Crystal record: CrIrGa2 (Fm-3m)

The starting structure is a calculated one from the Alexandria database (agm002145356).

Method
Structure relaxed by PBEsol in our DFT code. Also run on that structure: the hybrid HSE06 (our DFT code) and r2SCAN (VASP). Relaxed separately: the machine-learned potential PET-OMat-S.

Computing times, on virtual CPUs of a shared AMD EPYC server
Method | k-points | One run
PBEsol (our DFT code) | 11×11×11 | 25 s on 1 CPU
r2SCAN (VASP) | 11×11×11 | not given
MS-B86bl (VASP) | 11×11×11 | not given
HSE06 (our DFT code) | 10×10×10 | 35 s on 8 CPUs
PET-OMat-S | n/a | under 1 s on 1 CPU
PBEsol+DMFT (w2dynamics) | 10×10×10 | not given
One run is the wall time to compute the 4-atom cell from scratch, at fixed geometry with those k-points, plus any analysis of its bands, orbitals and charges, which differs between methods. DMFT's k-points and times are for primitive cells, which can have fewer atoms, and one run covers its bands and all the iterations of its loop.

HSE06 tends to make a metal's bands too wide and its moments too large, so a GGA is often nearer to measurement. The density of states is a broadened average over interpolated bands, and can be 20% or more from the value at the Fermi level itself. Bulk CrIrGa2 was computed with parallel spins. At its relaxed geometry under PBEsol, the lower of two antiparallel starts ends about 110 meV per magnetic atom higher, and no other order was tried.

Structure
The crystal is cubic (Fm-3m). Its primitive cell in fractional coordinates:
a, b, c = 4.262, 4.262, 4.262 Å; α, β, γ = 60°, 60°, 60°
Cr 0 0 0
Ga 0.25 0.25 0.25
Ga 0.75 0.75 0.75
Ir 0.5 0.5 0.5

Properties
Property | Method and value
Formation energy (eV/atom) | PBEsol gives −0.224, PET-OMat-S gives −0.222
Spin moment per atom (μB) | PBEsol gives 0.73, HSE06 gives 0.84, r2SCAN gives 0.82
Volume per atom (Å³) | PBEsol gives 13.68, PET-OMat-S gives 14.28
Bulk modulus (GPa) | PBEsol gives 176, PET-OMat-S gives 144
Density of states at E_F (states/eV per atom) | PBEsol gives 0.45, HSE06 gives 0.31, r2SCAN gives 0.40
Shear modulus (GPa) | PBEsol gives 57, PET-OMat-S gives 45
Debye temperature from elasticity (K) | PBEsol gives 311, PET-OMat-S gives 278
Highest phonon at Γ (cm⁻¹) | PBEsol gives 232, PET-OMat-S gives 213

It has no band gap in PBEsol. It has none in HSE06 either. Dynamical mean-field theory (PBEsol+DMFT in w2dynamics; U = 4.5 eV and J = 0.7 eV on Cr d) describes the paramagnet at 600 K. Such results depend on U and J. The paramagnet is a bad metal, in which d electrons of Cr scatter too strongly to form quasiparticles, so it has no mass enhancement. It has unscreened d moments of up to 3.1 μB.

Stability
At 0 K, PBEsol finds no imaginary vibration at the zone centre.